Relaxed structures: WMoN2

Shear strain was applied to WMoN2 between [1-100] and [11-20]. The strain is the decrease of the right angle between them, in hundredths of a radian. Only the atoms relaxed in the strained cells.

WMoN2 (P3m1), relaxed in r2SCAN (VASP):
{"group": "P3m1", "cell": {"a": 2.848, "c": 23.024}, "sites": [["Mo", "1a", 0, 0, 0.1231], ["Mo", "1a", 0, 0, 0.7523], ["Mo", "1a", 0, 0, 0.8756], ["Mo", "1a", 0, 0, 0.9994], ["N", "1b", "1/3", "2/3", 0.0639], ["N", "1b", "1/3", "2/3", 0.1844], ["N", "1b", "1/3", "2/3", 0.5667], ["N", "1b", "1/3", "2/3", 0.6852], ["N", "1c", "2/3", "1/3", 0.3151], ["N", "1c", "2/3", "1/3", 0.4344], ["N", "1c", "2/3", "1/3", 0.8155], ["N", "1c", "2/3", "1/3", 0.9349], ["W", "1a", 0, 0, 0.2478], ["W", "1a", 0, 0, 0.3745], ["W", "1a", 0, 0, 0.5006], ["W", "1a", 0, 0, 0.6267]]}

WMoN2 (P3m1), relaxed in PBEsol (VASP):
{"group": "P3m1", "cell": {"a": 2.836, "c": 22.804}, "sites": [["Mo", "1a", 0, 0, 0.123], ["Mo", "1a", 0, 0, 0.7522], ["Mo", "1a", 0, 0, 0.8756], ["Mo", "1a", 0, 0, 0.9994], ["N", "1b", "1/3", "2/3", 0.0632], ["N", "1b", "1/3", "2/3", 0.1845], ["N", "1b", "1/3", "2/3", 0.5662], ["N", "1b", "1/3", "2/3", 0.6861], ["N", "1c", "2/3", "1/3", 0.3143], ["N", "1c", "2/3", "1/3", 0.4351], ["N", "1c", "2/3", "1/3", 0.8152], ["N", "1c", "2/3", "1/3", 0.9354], ["W", "1a", 0, 0, 0.2479], ["W", "1a", 0, 0, 0.3745], ["W", "1a", 0, 0, 0.5006], ["W", "1a", 0, 0, 0.6269]]}

WMoN2 (P3m1), +1.5% shear strain between [1-100] and [11-20], relaxed in r2SCAN (VASP):
16
Lattice="2.4769 1.4424 0 -2.4555 1.4054 0 0 0 23.0234" pbc="T T T"
N -0.811 1.428 1.47
Mo 0 0.005 2.834
N -0.811 1.427 4.244
W 0.021 2.846 5.705
N 0.832 1.418 7.255
W 0.021 2.842 8.622
N 0.832 1.419 10.002
W 0 0.001 11.526
N -0.811 1.426 13.047
W 0 0.004 14.429
N -0.811 1.427 15.775
Mo 0 0.002 17.32
N 0.833 1.422 18.776
Mo 0.021 2.844 20.158
N 0.833 1.422 21.525
Mo 0 0.001 23.009

WMoN2 (P3m1), +1.5% shear strain between [1-100] and [11-20], relaxed in PBEsol (VASP):
16
Lattice="2.4666 1.4364 0 -2.4453 1.3995 0 0 0 22.8041" pbc="T T T"
N -0.808 1.422 1.442
Mo 0 0.005 2.805
N -0.808 1.421 4.208
W 0.021 2.835 5.652
N 0.829 1.414 7.168
W 0.021 2.831 8.539
N 0.829 1.414 9.922
W 0 0 11.417
N -0.808 1.42 12.911
W 0 0.003 14.295
N -0.808 1.421 15.645
Mo 0 0.001 17.154
N 0.829 1.416 18.589
Mo 0.021 2.832 19.967
N 0.829 1.416 21.331
Mo 0 0.001 22.79

WMoN2 (P3m1), +3% shear strain between [1-100] and [11-20], relaxed in r2SCAN (VASP):
16
Lattice="2.4876 1.4608 0 -2.4448 1.3869 0 0 0 23.0234" pbc="T T T"
N -0.8 1.432 1.47
Mo 0.001 0.011 2.834
N -0.8 1.43 4.244
W 0.042 2.844 5.704
N 0.842 1.414 7.255
W 0.042 2.837 8.622
N 0.842 1.416 10.002
W 0 0.001 11.526
N -0.8 1.428 13.046
W 0 0.008 14.429
N -0.8 1.43 15.774
Mo 0.001 0.003 17.321
N 0.844 1.421 18.776
Mo 0.043 2.84 20.159
N 0.843 1.42 21.526
Mo -2.445 1.387 23.009

WMoN2 (P3m1), +3% shear strain between [1-100] and [11-20], relaxed in PBEsol (VASP):
16
Lattice="2.4772 1.4548 0 -2.4347 1.3811 0 0 0 22.8041" pbc="T T T"
N -0.797 1.426 1.442
Mo 0.001 0.011 2.805
N -0.797 1.424 4.208
W 0.043 2.834 5.651
N 0.84 1.409 7.168
W 0.042 2.826 8.539
N 0.839 1.41 9.922
W 0 0 11.417
N -0.797 1.422 12.911
W 0 0.007 14.295
N -0.797 1.424 15.645
Mo 0 0.002 17.155
N 0.84 1.414 18.589
Mo 0.042 2.828 19.967
N 0.84 1.414 21.332
Mo 0 0.001 22.789

WMoN2 (P3m1), +4.5% shear strain between [1-100] and [11-20], relaxed in r2SCAN (VASP):
16
Lattice="2.4982 1.4793 0 -2.4342 1.3684 0 0 0 23.0234" pbc="T T T"
N -0.789 1.435 1.47
Mo 0.002 0.016 2.834
N -0.789 1.432 4.245
W 0.063 2.841 5.704
N 0.853 1.412 7.254
W 0.063 2.833 8.622
N 0.853 1.414 10.003
W 0 0.001 11.526
N -0.789 1.429 13.046
W 0 0.011 14.429
N -0.79 1.431 15.774
Mo 0.001 0.005 17.322
N 0.854 1.419 18.776
Mo 0.063 2.835 20.159
N 0.854 1.418 21.527
Mo 0.064 2.847 23.009

WMoN2 (P3m1), +4.5% shear strain between [1-100] and [11-20], relaxed in PBEsol (VASP):
16
Lattice="2.4878 1.4732 0 -2.424 1.3627 0 0 0 22.8041" pbc="T T T"
N -0.786 1.43 1.442
Mo 0.002 0.016 2.805
N -0.786 1.427 4.209
W 0.063 2.832 5.651
N 0.85 1.405 7.168
W 0.063 2.821 8.539
N 0.849 1.406 9.923
W 0 0 11.417
N -0.786 1.424 12.91
W 0 0.011 14.295
N -0.787 1.427 15.644
Mo 0 0.003 17.156
N 0.85 1.412 18.588
Mo 0.063 2.824 19.967
N 0.85 1.411 21.332
Mo 0 0 22.789
